Crystal record: AgAuF4 (Pmmm)

AgAuF4 was modelled from AuF2 (C2/m) by making a 1 + 1 superlattice of Au and Ag (001) planes.

Structure relaxed by r2SCAN+D3(BJ) in the program VASP. Also run on that structure: the hybrid HSE06+D3(BJ) (VASP) and PBEsol+D3 (GPAW). Relaxed separately: rev-vdW-DF2 (VASP).

Computing times, on virtual CPUs of a shared Intel Xeon server
Method | k-points | One run
r2SCAN+D3(BJ) (VASP) | 11×7×7 | not given
r2SCAN+D3(BJ) (GPAW) | 11×7×7 | 2 min on 8 CPUs
rev-vdW-DF2 (VASP) | 11×7×7 | not given
PBEsol+D3 (GPAW) | 11×7×7 | 2.5 min on 2 CPUs
r2SCAN (GPAW) | 11×7×7 | 3.1 min on 4 CPUs
SCAN+rVV10 (VASP) | 11×7×7 | not given
HSE06+D3(BJ) (VASP) | 12×8×8 | not given
One run is the wall time to compute the 6-atom cell from scratch, at fixed geometry with those k-points, plus any analysis of its bands, orbitals and charges, which differs between methods. HSE06+D3(BJ) (VASP) takes its exact exchange from every second k-point along each axis.

A machine-learned potential finds that this structure, once disturbed, distorts and gains at least 189 meV per atom. Relaxed with r2SCAN+D3(BJ) (GPAW) in place of r2SCAN+D3(BJ) (VASP), this cell has proportions that differ by 3%, so its geometry is uncertain. HSE06+D3(BJ) tends to make a metal's bands too wide and its moments too large, so a GGA is often nearer to measurement. The density of states is a broadened average over interpolated bands, and can be 20% or more from the value at the Fermi level itself.

data_AgAuF4
_symmetry_space_group_name_H-M 'Pmmm'
_symmetry_Int_Tables_number 47
_cell_length_a 3.426
_cell_length_b 4.612
_cell_length_c 5.573
_cell_angle_alpha 90
_cell_angle_beta 90
_cell_angle_gamma 90
loop_
_atom_site_label
_atom_site_fract_x
_atom_site_fract_y
_atom_site_fract_z
F1 0.5 0 0.2243
F2 0 0.5 0.279
Ag1 0 0 0
Au1 0.5 0.5 0.5

Method | Formation energy (eV/atom) | Volume per atom (Å³) | Density of states within 0.4 eV of E_F (states/eV per atom)
r2SCAN+D3(BJ) | −1.063 | 14.68 | 0.43
HSE06+D3(BJ) | n/a | n/a | 0.19
rev-vdW-DF2 | −0.983 | 15.33 | 0.49
PBEsol+D3 | n/a | n/a | 0.49

It has no band gap in r2SCAN+D3(BJ), and the states at the Fermi level are mainly F p, Ag d and Au d. It has none in HSE06+D3(BJ) either. Local-orbital LDA in the program SIESTA disagrees on the density of states within 0.4 eV of E_F, giving 0.62 states/eV per atom.

A sample of this composition has been made, with a cell that fits I4/mcm (Graudejus et al., 2000).